Relaxed structures: Cu3Sn

In Cu3Sn, every Sn atom was replaced by Al or Ge. Each began in the structure of Cu3Sn, and the atoms and the lattice relaxed within its symmetry.

Cu3Al (Pmmn), relaxed in PBEsol (Quantum ESPRESSO):
{"group": "Pmmn", "origin": 2, "cell": {"a": 4.183, "b": 5.138, "c": 4.458}, "sites": [["Al", "2a", 0.25, 0.25, 0.3347], ["Cu", "2b", 0.25, 0.75, 0.3313], ["Cu", "4e", 0.25, 0.5009, 0.8352]]}

Cu3Ge (Pmmn), held on the lattice of Cu3Sn, relaxed in PBEsol (Quantum ESPRESSO):
{"group": "Pmmn", "origin": 2, "cell": {"a": 4.266, "b": 5.437, "c": 4.774}, "sites": [["Cu", "2b", 0.25, 0.75, 0.3321], ["Cu", "4e", 0.25, 0.503, 0.8388], ["Ge", "2a", 0.25, 0.25, 0.3266]]}
